Relaxed structures: Ge2SbAsTe5

Biaxial strain was applied to Ge2SbAsTe5 in the (0001) plane. Positive strain is tensile. Indices refer to the conventional cell of the ordered crystal (P3m1). The atoms and the rest of the lattice relaxed, so that the only stress is the imposed one.

Ge2SbAsTe5 (P3m1), -0.8% biaxial strain in the (0001) plane, relaxed in rev-vdW-DF2 (VASP):
{"group": "P3m1", "cell": {"a": 4.179, "c": 17.025}, "sites": [["As", "1a", 0, 0, 0.817], ["Ge", "1b", "1/3", "2/3", 0.4017], ["Ge", "1c", "2/3", "1/3", 0.6085], ["Sb", "1a", 0, 0, 0.1789], ["Te", "1a", 0, 0, 0.5038], ["Te", "1b", "1/3", "2/3", 0.0745], ["Te", "1b", "1/3", "2/3", 0.7085], ["Te", "1c", "2/3", "1/3", 0.3], ["Te", "1c", "2/3", "1/3", 0.9071]]}

Ge2SbAsTe5 (P3m1), +0.8% biaxial strain in the (0001) plane, relaxed in rev-vdW-DF2 (VASP):
{"group": "P3m1", "cell": {"a": 4.246, "c": 16.754}, "sites": [["As", "1a", 0, 0, 0.8183], ["Ge", "1b", "1/3", "2/3", 0.4014], ["Ge", "1c", "2/3", "1/3", 0.609], ["Sb", "1a", 0, 0, 0.1778], ["Te", "1a", 0, 0, 0.5036], ["Te", "1b", "1/3", "2/3", 0.0732], ["Te", "1b", "1/3", "2/3", 0.7093], ["Te", "1c", "2/3", "1/3", 0.299], ["Te", "1c", "2/3", "1/3", 0.9083]]}

Ge2SbAsTe5 (P3m1), +1.6% biaxial strain in the (0001) plane, relaxed in rev-vdW-DF2 (VASP):
{"group": "P3m1", "cell": {"a": 4.28, "c": 16.615}, "sites": [["As", "1a", 0, 0, 0.819], ["Ge", "1b", "1/3", "2/3", 0.4013], ["Ge", "1c", "2/3", "1/3", 0.6093], ["Sb", "1a", 0, 0, 0.1773], ["Te", "1a", 0, 0, 0.5035], ["Te", "1b", "1/3", "2/3", 0.0726], ["Te", "1b", "1/3", "2/3", 0.7097], ["Te", "1c", "2/3", "1/3", 0.2985], ["Te", "1c", "2/3", "1/3", 0.9089]]}

Ge2SbAsTe5 (P3m1), +1.6% biaxial strain in the (0001) plane, other dimensions held, relaxed in rev-vdW-DF2 (VASP):
{"group": "P3m1", "cell": {"a": 4.28, "c": 16.901}, "sites": [["As", "1a", 0, 0, 0.8166], ["Ge", "1b", "1/3", "2/3", 0.4018], ["Ge", "1c", "2/3", "1/3", 0.6084], ["Sb", "1a", 0, 0, 0.1797], ["Te", "1a", 0, 0, 0.5035], ["Te", "1b", "1/3", "2/3", 0.0766], ["Te", "1b", "1/3", "2/3", 0.7081], ["Te", "1c", "2/3", "1/3", 0.3], ["Te", "1c", "2/3", "1/3", 0.9053]]}
